Relaxed structures: MgSiO3

One point defect at a time was put into MgSiO3: O vacancy (3-fold site); Mg vacancy; Si-on-Mg antisite. The perfect cell has 40 atoms. Its lattice was held, and the atoms relaxed.

A neutral Mg vacancy in MgSiO3 (Pnma), 40-atom cell, spin-polarized, relaxed in PBEsol (VASP):
39
Lattice="-4.9441 0 -4.7887 4.9441 0 -4.7887 0 -6.9167 0" pbc="T T T"
O -1.472 -3.089 -8.122
O -1.472 -0.37 -8.122
O -0.173 -5.188 -7.669
Mg 2.192 -1.729 -7.251
Si -0.001 -6.907 -7.188
Si -0.001 -3.468 -7.188
Mg -2.209 -5.188 -7.101
O 0.15 -1.729 -6.679
O 1.427 -6.581 -6.182
O 1.427 -3.794 -6.182
O 3.993 -6.605 -5.693
O -1.002 -6.543 -5.733
O -1.002 -3.832 -5.733
O 3.993 -3.77 -5.693
O -2.31 -1.729 -5.284
O 2.639 -1.729 -5.286
Mg 0.307 -5.188 -4.878
Si 2.501 -6.888 -4.811
Mg -4.709 -5.188 -4.841
Si -2.468 -3.457 -4.768
Si 2.501 -3.487 -4.811
Si -2.468 -0.001 -4.768
Mg -0.266 -1.729 -4.703
Mg 4.677 -1.729 -4.742
O -2.681 -5.188 -4.414
O 2.345 -5.188 -4.294
O -3.937 -3.083 -3.827
O 1.013 -3.105 -3.84
O -3.937 -0.375 -3.827
O 1.013 -0.353 -3.84
O -1.465 -3.074 -3.364
O -1.465 -0.384 -3.364
O -0.101 -5.188 -2.892
Mg 2.173 -1.729 -2.477
Si -0.065 -6.87 -2.397
Si -0.065 -3.506 -2.397
O 0.15 -1.729 -1.948
O 1.479 -6.578 -1.459
O 1.479 -3.798 -1.459

A neutral Si-on-Mg antisite in MgSiO3 (Pnma), 40-atom cell, relaxed in PBEsol (VASP):
40
Lattice="-4.9441 0 -4.7887 4.9441 0 -4.7887 0 -6.9167 0" pbc="T T T"
O -1.49 -3.079 -8.103
O -1.49 -0.379 -8.103
O -0.152 -5.188 -7.683
Mg 2.191 -1.729 -7.273
Si -0.04 -3.436 -7.185
Si -0.04 -0.022 -7.185
Mg -2.23 -5.188 -7.117
O 0.156 -1.729 -6.671
O 1.432 -6.556 -6.221
O 1.432 -3.819 -6.221
O 4.019 -6.65 -5.662
O -1.002 -6.536 -5.729
O -1.002 -3.839 -5.729
O 4.019 -3.725 -5.662
O -2.297 -1.729 -5.286
O 2.626 -1.729 -5.294
Mg -4.698 -5.188 -4.884
Mg 0.282 -5.188 -4.843
Si -2.473 -3.44 -4.803
Si 2.499 -3.446 -4.773
Mg 4.689 -1.729 -4.778
Si -2.473 -0.019 -4.803
Si 2.499 -0.012 -4.773
Mg -0.262 -1.729 -4.692
O -2.69 -5.188 -4.353
O 2.356 -5.188 -4.328
O 1.012 -3.098 -3.862
O 1.012 -0.36 -3.862
O -3.934 -3.071 -3.82
O -3.934 -0.387 -3.82
O -1.461 -3.085 -3.355
O -1.461 -0.373 -3.355
O 0.005 -5.188 -2.881
Mg 2.16 -1.729 -2.464
Si -0.004 -6.897 -2.396
Si -0.004 -3.478 -2.396
Si -2.409 -5.188 -2.334
O 0.176 -1.729 -1.949
O 1.492 -6.58 -1.452
O 1.492 -3.795 -1.452
